Relaxed structures: Ti2Co4GaAl

In Ti2Co4GaAl, one Al atom in 4 was replaced by Sn, Hg or Pb. All runs used one cell of 32 atoms, in which the atoms and the lattice relaxed.

Ti2Co4GaAl (P4/mmm), spin-polarized, relaxed in r2SCAN:
{"group": "P4/mmm", "cell": {"a": 4.097, "c": 5.797}, "sites": [["Al", "1c", 0.5, 0.5, 0], ["Co", "4i", 0, 0.5, 0.2484], ["Ga", "1b", 0, 0, 0.5], ["Ti", "1a", 0, 0, 0], ["Ti", "1d", 0.5, 0.5, 0.5]]}

Ti2Co4GaAl (P4/mmm), spin-polarized, relaxed in PBEsol:
{"group": "P4/mmm", "cell": {"a": 4.071, "c": 5.759}, "sites": [["Al", "1c", 0.5, 0.5, 0], ["Co", "4i", 0, 0.5, 0.2486], ["Ga", "1b", 0, 0, 0.5], ["Ti", "1a", 0, 0, 0], ["Ti", "1d", 0.5, 0.5, 0.5]]}

Ti2Co4GaAl (P4/mmm), spin-polarized, relaxed in r2SCAN+rVV10:
{"group": "P4/mmm", "cell": {"a": 4.086, "c": 5.781}, "sites": [["Al", "1c", 0.5, 0.5, 0], ["Co", "4i", 0, 0.5, 0.2485], ["Ga", "1b", 0, 0, 0.5], ["Ti", "1a", 0, 0, 0], ["Ti", "1d", 0.5, 0.5, 0.5]]}

Sn substituting for Al in Ti2Co4GaAl (P4/mmm), 1 in 4, spin-polarized, relaxed in r2SCAN:
{"group": "I4/mmm", "cell": {"a": 8.246, "c": 11.66}, "sites": [["Al", "2a", 0, 0, 0], ["Al", "4c", 0, 0.5, 0], ["Co", "16n", 0, 0.2487, 0.1235], ["Co", "16n", 0, 0.2565, 0.3725], ["Ga", "8f", 0.25, 0.25, 0.25], ["Sn", "2b", 0, 0, 0.5], ["Ti", "4d", 0, 0.5, 0.25], ["Ti", "4e", 0, 0, 0.2472], ["Ti", "8h", 0.2474, 0.2474, 0]]}

Sn substituting for Al in Ti2Co4GaAl (P4/mmm), 1 in 4, spin-polarized, relaxed in PBEsol:
{"group": "I4/mmm", "cell": {"a": 8.19, "c": 11.581}, "sites": [["Al", "2a", 0, 0, 0], ["Al", "4c", 0, 0.5, 0], ["Co", "16n", 0, 0.2488, 0.1237], ["Co", "16n", 0, 0.2567, 0.3724], ["Ga", "8f", 0.25, 0.25, 0.25], ["Sn", "2b", 0, 0, 0.5], ["Ti", "4d", 0, 0.5, 0.25], ["Ti", "4e", 0, 0, 0.2473], ["Ti", "8h", 0.2475, 0.2475, 0]]}

Sn substituting for Al in Ti2Co4GaAl (P4/mmm), 1 in 4, spin-polarized, relaxed in r2SCAN+rVV10:
{"group": "I4/mmm", "cell": {"a": 8.222, "c": 11.626}, "sites": [["Al", "2a", 0, 0, 0], ["Al", "4c", 0, 0.5, 0], ["Co", "16n", 0, 0.2488, 0.1236], ["Co", "16n", 0, 0.2564, 0.3725], ["Ga", "8f", 0.25, 0.25, 0.25], ["Sn", "2b", 0, 0, 0.5], ["Ti", "4d", 0, 0.5, 0.25], ["Ti", "4e", 0, 0, 0.2473], ["Ti", "8h", 0.2474, 0.2474, 0]]}

Hg substituting for Al in Ti2Co4GaAl (P4/mmm), 1 in 4, spin-polarized, relaxed in r2SCAN:
{"group": "I4/mmm", "cell": {"a": 8.239, "c": 11.645}, "sites": [["Al", "2a", 0, 0, 0], ["Al", "4c", 0, 0.5, 0], ["Co", "16n", 0, 0.2483, 0.1234], ["Co", "16n", 0, 0.26, 0.371], ["Ga", "8f", 0.25, 0.25, 0.25], ["Hg", "2b", 0, 0, 0.5], ["Ti", "4d", 0, 0.5, 0.25], ["Ti", "4e", 0, 0, 0.2496], ["Ti", "8h", 0.2497, 0.2497, 0]]}

Hg substituting for Al in Ti2Co4GaAl (P4/mmm), 1 in 4, spin-polarized, relaxed in PBEsol:
{"group": "I4/mmm", "cell": {"a": 8.182, "c": 11.561}, "sites": [["Al", "2a", 0, 0, 0], ["Al", "4c", 0, 0.5, 0], ["Co", "16n", 0, 0.2482, 0.1234], ["Co", "16n", 0, 0.26, 0.3708], ["Ga", "8f", 0.25, 0.25, 0.25], ["Hg", "2b", 0, 0, 0.5], ["Ti", "4d", 0, 0.5, 0.25], ["Ti", "4e", 0, 0, 0.25], ["Ti", "8h", 0.25, 0.25, 0.5]]}

Hg substituting for Al in Ti2Co4GaAl (P4/mmm), 1 in 4, spin-polarized, relaxed in r2SCAN+rVV10:
{"group": "I4/mmm", "cell": {"a": 8.215, "c": 11.61}, "sites": [["Al", "2a", 0, 0, 0], ["Al", "4c", 0, 0.5, 0], ["Co", "16n", 0, 0.2483, 0.1234], ["Co", "16n", 0, 0.2598, 0.371], ["Ga", "8f", 0.25, 0.25, 0.25], ["Hg", "2b", 0, 0, 0.5], ["Ti", "4d", 0, 0.5, 0.25], ["Ti", "4e", 0, 0, 0.2498], ["Ti", "8h", 0.2498, 0.2498, 0]]}

Pb substituting for Al in Ti2Co4GaAl (P4/mmm), 1 in 4, spin-polarized, relaxed in r2SCAN:
{"group": "I4/mmm", "cell": {"a": 8.265, "c": 11.685}, "sites": [["Al", "2a", 0, 0, 0], ["Al", "4c", 0, 0.5, 0], ["Co", "16n", 0, 0.2482, 0.1232], ["Co", "16n", 0, 0.2596, 0.3709], ["Ga", "8f", 0.25, 0.25, 0.25], ["Pb", "2b", 0, 0, 0.5], ["Ti", "4d", 0, 0.5, 0.25], ["Ti", "4e", 0, 0, 0.2464], ["Ti", "8h", 0.2466, 0.2466, 0]]}

Pb substituting for Al in Ti2Co4GaAl (P4/mmm), 1 in 4, spin-polarized, relaxed in PBEsol:
{"group": "I4/mmm", "cell": {"a": 8.209, "c": 11.605}, "sites": [["Al", "2a", 0, 0, 0], ["Al", "4c", 0, 0.5, 0], ["Co", "16n", 0, 0.2482, 0.1234], ["Co", "16n", 0, 0.2599, 0.3708], ["Ga", "8f", 0.25, 0.25, 0.25], ["Pb", "2b", 0, 0, 0.5], ["Ti", "4d", 0, 0.5, 0.25], ["Ti", "4e", 0, 0, 0.2465], ["Ti", "8h", 0.2467, 0.2467, 0]]}

Pb substituting for Al in Ti2Co4GaAl (P4/mmm), 1 in 4, spin-polarized, relaxed in r2SCAN+rVV10:
{"group": "I4/mmm", "cell": {"a": 8.241, "c": 11.651}, "sites": [["Al", "2a", 0, 0, 0], ["Al", "4c", 0, 0.5, 0], ["Co", "16n", 0, 0.2482, 0.1233], ["Co", "16n", 0, 0.2595, 0.371], ["Ga", "8f", 0.25, 0.25, 0.25], ["Pb", "2b", 0, 0, 0.5], ["Ti", "4d", 0, 0.5, 0.25], ["Ti", "4e", 0, 0, 0.2465], ["Ti", "8h", 0.2467, 0.2467, 0]]}
